Relaxed structures: CoFePdNi

In CoFePdNi, a fraction x of the Pd atoms was replaced by Pt. Every composition used one cell of 16 atoms with 4 of these sites, and the atoms and the lattice relaxed.

CoFePdNi (P2/m), spin-polarized, relaxed in r2SCAN:
{"group": "P2/m", "cell": {"a": 4.489, "b": 2.591, "c": 4.495, "beta": 110.38}, "sites": [["Co", "1g", 0.5, 0, 0.5], ["Fe", "1a", 0, 0, 0], ["Ni", "1e", 0.5, 0.5, 0], ["Pd", "1f", 0, 0.5, 0.5]]}

Co4Fe4Pd3PtNi4 (C2/m), spin-polarized, relaxed in r2SCAN:
{"group": "C2/m", "cell": {"a": 8.969, "b": 10.42, "c": 5.137, "beta": 124.86}, "sites": [["Co", "8j", 0.2495, 0.1249, 0.5006], ["Fe", "8j", 0.2493, 0.125, 0.0005], ["Ni", "2a", 0, 0, 0], ["Ni", "2b", 0, 0.5, 0], ["Ni", "4g", 0, 0.2509, 0], ["Pd", "2d", 0, 0.5, 0.5], ["Pd", "4h", 0, 0.2514, 0.5], ["Pt", "2c", 0, 0, 0.5]]}

Co2Fe2PdPtNi2 (P2/m), spin-polarized, relaxed in PBEsol:
{"group": "P2/m", "cell": {"a": 4.441, "b": 5.16, "c": 4.458, "beta": 110.56}, "sites": [["Co", "2l", 0.5, 0.2502, 0.5], ["Fe", "2i", 0, 0.2503, 0], ["Ni", "1d", 0.5, 0, 0], ["Ni", "1e", 0.5, 0.5, 0], ["Pd", "1c", 0, 0, 0.5], ["Pt", "1f", 0, 0.5, 0.5]]}

Co2Fe2PdPtNi2 (P2/m), spin-polarized, relaxed in r2SCAN:
{"group": "P2/m", "cell": {"a": 4.483, "b": 5.225, "c": 4.493, "beta": 110.15}, "sites": [["Co", "2l", 0.5, 0.2506, 0.5], ["Fe", "2i", 0, 0.2501, 0], ["Ni", "1d", 0.5, 0, 0], ["Ni", "1e", 0.5, 0.5, 0], ["Pd", "1c", 0, 0, 0.5], ["Pt", "1f", 0, 0.5, 0.5]]}

Co4Fe4PdPt3Ni4 (C2/m), spin-polarized, relaxed in r2SCAN:
{"group": "C2/m", "cell": {"a": 8.963, "b": 10.489, "c": 5.146, "beta": 124.89}, "sites": [["Co", "8j", 0.2498, 0.1251, 0.5002], ["Fe", "8j", 0.2498, 0.125, 0.0005], ["Ni", "2a", 0, 0, 0], ["Ni", "2b", 0, 0.5, 0], ["Ni", "4g", 0, 0.2508, 0], ["Pd", "2d", 0, 0.5, 0.5], ["Pt", "2c", 0, 0, 0.5], ["Pt", "4h", 0, 0.2512, 0.5]]}

CoFePtNi (P2/m), spin-polarized, relaxed in PBEsol:
{"group": "P2/m", "cell": {"a": 4.436, "b": 2.598, "c": 4.458, "beta": 110.32}, "sites": [["Co", "1g", 0.5, 0, 0.5], ["Fe", "1a", 0, 0, 0], ["Ni", "1e", 0.5, 0.5, 0], ["Pt", "1f", 0, 0.5, 0.5]]}

CoFePtNi (P2/m), spin-polarized, relaxed in r2SCAN:
{"group": "P2/m", "cell": {"a": 4.481, "b": 2.631, "c": 4.493, "beta": 109.91}, "sites": [["Co", "1g", 0.5, 0, 0.5], ["Fe", "1a", 0, 0, 0], ["Ni", "1e", 0.5, 0.5, 0], ["Pt", "1f", 0, 0.5, 0.5]]}
